Relaxed structures: Ba2SrIn2As4

Biaxial strain was applied to Ba2SrIn2As4 in the (001) plane. Positive strain is tensile. Indices refer to the conventional cell of the ordered crystal (C2/m). The atoms and the rest of the lattice relaxed, so that the only stress is the imposed one.

Ba2SrIn2As4 (C2/m), relaxed in HSE06 (VASP):
{"group": "C2/m", "cell": {"a": 16.755, "b": 4.353, "c": 7.901, "beta": 108.99}, "sites": [["As", "4i", 0.0245, 0.5, 0.7307], ["As", "4i", 0.2141, 0, 0.2033], ["Ba", "4i", 0.1235, 0, 0.5486], ["In", "4i", 0.1684, 0.5, 0.9868], ["Sr", "2a", 0, 0, 0]]}

Ba2SrIn2As4 (C2/m), relaxed in r2SCAN (VASP):
{"group": "C2/m", "cell": {"a": 16.748, "b": 4.366, "c": 7.923, "beta": 109.06}, "sites": [["As", "4i", 0.0237, 0.5, 0.7311], ["As", "4i", 0.214, 0, 0.2031], ["Ba", "4i", 0.1238, 0, 0.5489], ["In", "4i", 0.168, 0.5, 0.9861], ["Sr", "2a", 0, 0, 0]]}

Ba2SrIn2As4 (C2/m), +0.8% biaxial strain in the (001) plane, relaxed in HSE06 (VASP):
{"group": "C2/m", "cell": {"a": 16.889, "b": 4.387, "c": 7.865, "beta": 109.02}, "sites": [["As", "4i", 0.0253, 0.5, 0.7308], ["As", "4i", 0.2146, 0, 0.2038], ["Ba", "4i", 0.1236, 0, 0.5496], ["In", "4i", 0.1685, 0.5, 0.988], ["Sr", "2a", 0, 0, 0]]}

Ba2SrIn2As4 (C2/m), +0.8% biaxial strain in the (001) plane, relaxed in PBEsol (VASP):
{"group": "C2/m", "cell": {"a": 16.622, "b": 4.379, "c": 7.69, "beta": 108.75}, "sites": [["As", "4i", 0.0223, 0.5, 0.7214], ["As", "4i", 0.2147, 0, 0.2086], ["Ba", "4i", 0.1267, 0, 0.5533], ["In", "4i", 0.167, 0.5, 0.9885], ["Sr", "2a", 0, 0, 0]]}

Ba2SrIn2As4 (C2/m), +0.8% biaxial strain in the (001) plane, relaxed in r2SCAN (VASP):
{"group": "C2/m", "cell": {"a": 16.884, "b": 4.401, "c": 7.885, "beta": 109.1}, "sites": [["As", "4i", 0.0244, 0.5, 0.7311], ["As", "4i", 0.2145, 0, 0.2035], ["Ba", "4i", 0.1239, 0, 0.5497], ["In", "4i", 0.1681, 0.5, 0.9872], ["Sr", "2a", 0, 0, 0]]}

Ba2SrIn2As4 (C2/m), +1.6% biaxial strain in the (001) plane, relaxed in HSE06 (VASP):
{"group": "C2/m", "cell": {"a": 17.023, "b": 4.422, "c": 7.826, "beta": 109.02}, "sites": [["As", "4i", 0.0261, 0.5, 0.731], ["As", "4i", 0.215, 0, 0.2041], ["Ba", "4i", 0.1237, 0, 0.5506], ["In", "4i", 0.1686, 0.5, 0.9892], ["Sr", "2a", 0, 0, 0]]}

Ba2SrIn2As4 (C2/m), +1.6% biaxial strain in the (001) plane, relaxed in PBEsol (VASP):
{"group": "C2/m", "cell": {"a": 16.754, "b": 4.414, "c": 7.642, "beta": 108.81}, "sites": [["As", "4i", 0.0228, 0.5, 0.7206], ["As", "4i", 0.2152, 0, 0.209], ["Ba", "4i", 0.127, 0, 0.5546], ["In", "4i", 0.167, 0.5, 0.9898], ["Sr", "2a", 0, 0, 0]]}

Ba2SrIn2As4 (C2/m), +1.6% biaxial strain in the (001) plane, relaxed in r2SCAN (VASP):
{"group": "C2/m", "cell": {"a": 17.018, "b": 4.436, "c": 7.846, "beta": 109.13}, "sites": [["As", "4i", 0.0252, 0.5, 0.7312], ["As", "4i", 0.215, 0, 0.2039], ["Ba", "4i", 0.1241, 0, 0.5508], ["In", "4i", 0.1682, 0.5, 0.9884], ["Sr", "2a", 0, 0, 0]]}

Ba2SrIn2As4 (C2/m), +2.4% biaxial strain in the (001) plane, relaxed in HSE06 (VASP):
{"group": "C2/m", "cell": {"a": 17.157, "b": 4.457, "c": 7.789, "beta": 109.01}, "sites": [["As", "4i", 0.0269, 0.5, 0.7311], ["As", "4i", 0.2155, 0, 0.2044], ["Ba", "4i", 0.1239, 0, 0.5519], ["In", "4i", 0.1687, 0.5, 0.9903], ["Sr", "2a", 0, 0, 0]]}

Ba2SrIn2As4 (C2/m), +2.4% biaxial strain in the (001) plane, relaxed in PBEsol (VASP):
{"group": "C2/m", "cell": {"a": 16.887, "b": 4.449, "c": 7.588, "beta": 108.89}, "sites": [["As", "4i", 0.0231, 0.5, 0.7196], ["As", "4i", 0.2157, 0, 0.2092], ["Ba", "4i", 0.1275, 0, 0.5562], ["In", "4i", 0.1671, 0.5, 0.9912], ["Sr", "2a", 0, 0, 0]]}

Ba2SrIn2As4 (C2/m), +2.4% biaxial strain in the (001) plane, relaxed in r2SCAN (VASP):
{"group": "C2/m", "cell": {"a": 17.151, "b": 4.47, "c": 7.806, "beta": 109.13}, "sites": [["As", "4i", 0.026, 0.5, 0.7312], ["As", "4i", 0.2154, 0, 0.2042], ["Ba", "4i", 0.1243, 0, 0.552], ["In", "4i", 0.1683, 0.5, 0.9895], ["Sr", "2a", 0, 0, 0]]}

Ba2SrIn2As4 (C2/m), +2.4% biaxial strain in the (001) plane, other dimensions held, relaxed in HSE06 (VASP):
{"group": "C2/m", "cell": {"a": 17.158, "b": 4.457, "c": 7.921, "beta": 109.41}, "sites": [["As", "4i", 0.0264, 0.5, 0.7319], ["As", "4i", 0.2151, 0, 0.2014], ["Ba", "4i", 0.1233, 0, 0.5522], ["In", "4i", 0.1688, 0.5, 0.9881], ["Sr", "2a", 0, 0, 0]]}

Ba2SrIn2As4 (C2/m), +2.4% biaxial strain in the (001) plane, other dimensions held, relaxed in PBEsol (VASP):
{"group": "C2/m", "cell": {"a": 16.886, "b": 4.449, "c": 7.758, "beta": 109.08}, "sites": [["As", "4i", 0.0234, 0.5, 0.7224], ["As", "4i", 0.2148, 0, 0.2058], ["Ba", "4i", 0.1263, 0, 0.5549], ["In", "4i", 0.1675, 0.5, 0.9882], ["Sr", "2a", 0, 0, 0]]}

Ba2SrIn2As4 (C2/m), +2.4% biaxial strain in the (001) plane, other dimensions held, relaxed in r2SCAN (VASP):
{"group": "C2/m", "cell": {"a": 17.152, "b": 4.47, "c": 7.943, "beta": 109.47}, "sites": [["As", "4i", 0.0253, 0.5, 0.7325], ["As", "4i", 0.2149, 0, 0.201], ["Ba", "4i", 0.1235, 0, 0.5523], ["In", "4i", 0.1684, 0.5, 0.9873], ["Sr", "2a", 0, 0, 0]]}
